Relaxed structures: Re3Fe3Ga2

In Re3Fe3Ga2, a fraction x of the Ga atoms was replaced by Al. Every composition used one cell of 16 atoms with 4 of these sites, and the atoms and the lattice relaxed.

Re3Fe3Ga2 (Pmmm), spin-polarized, relaxed in r2SCAN (VASP):
{"group": "Pmmm", "cell": {"a": 3.174, "b": 4.103, "c": 8.308}, "sites": [["Fe", "1c", 0, 0, 0.5], ["Fe", "1f", 0.5, 0.5, 0], ["Fe", "1h", 0.5, 0.5, 0.5], ["Ga", "2r", 0, 0.5, 0.2512], ["Re", "1a", 0, 0, 0], ["Re", "2s", 0.5, 0, 0.2536]]}

Re3Fe3Ga2 (Pmmm), spin-polarized, relaxed in PBEsol (GPAW):
{"group": "Pmmm", "cell": {"a": 3.136, "b": 4.109, "c": 8.172}, "sites": [["Fe", "1c", 0, 0, 0.5], ["Fe", "1f", 0.5, 0.5, 0], ["Fe", "1h", 0.5, 0.5, 0.5], ["Ga", "2r", 0, 0.5, 0.2525], ["Re", "1a", 0, 0, 0], ["Re", "2s", 0.5, 0, 0.2548]]}

Re6Fe6AlGa3 (Fmm2), spin-polarized, relaxed in PBEsol (GPAW):
{"group": "Fmm2", "cell": {"a": 6.237, "b": 8.232, "c": 16.347}, "sites": [["Al", "4a", 0, 0, 0.3758], ["Fe", "8c", 0, 0.2482, 0.4997], ["Fe", "8d", 0.2485, 0, 0.2497], ["Fe", "8d", 0.2496, 0, 0.5001], ["Ga", "4a", 0, 0, 0.1233], ["Ga", "4a", 0, 0, 0.6243], ["Ga", "4a", 0, 0, 0.876], ["Re", "8b", 0.25, 0.25, 0.1226], ["Re", "8b", 0.25, 0.25, 0.3775], ["Re", "8c", 0, 0.2497, 0.2506]]}

Re3Fe3AlGa (Fmmm), spin-polarized, relaxed in PBEsol (GPAW):
{"group": "Fmmm", "cell": {"a": 6.2, "b": 8.243, "c": 16.353}, "sites": [["Al", "8i", 0, 0, 0.3738], ["Fe", "8c", 0, 0.25, 0.25], ["Fe", "8d", 0.25, 0, 0.25], ["Fe", "8g", 0.2468, 0, 0.5], ["Ga", "8i", 0, 0, 0.1255], ["Re", "8h", 0, 0.2495, 0.5], ["Re", "16j", 0.25, 0.25, 0.1275]]}

Re6Fe6Al3Ga (Fmm2), spin-polarized, relaxed in PBEsol (GPAW):
{"group": "Fmm2", "cell": {"a": 6.149, "b": 8.263, "c": 16.379}, "sites": [["Al", "4a", 0, 0, 0.3751], ["Al", "4a", 0, 0, 0.6242], ["Al", "4a", 0, 0, 0.8758], ["Fe", "8c", 0, 0.2482, 0.4997], ["Fe", "8d", 0.2482, 0, 0.7498], ["Fe", "8d", 0.25, 0, 0.4999], ["Ga", "4a", 0, 0, 0.1241], ["Re", "8b", 0.25, 0.25, 0.1226], ["Re", "8b", 0.25, 0.25, 0.3775], ["Re", "8c", 0, 0.2497, 0.7507]]}
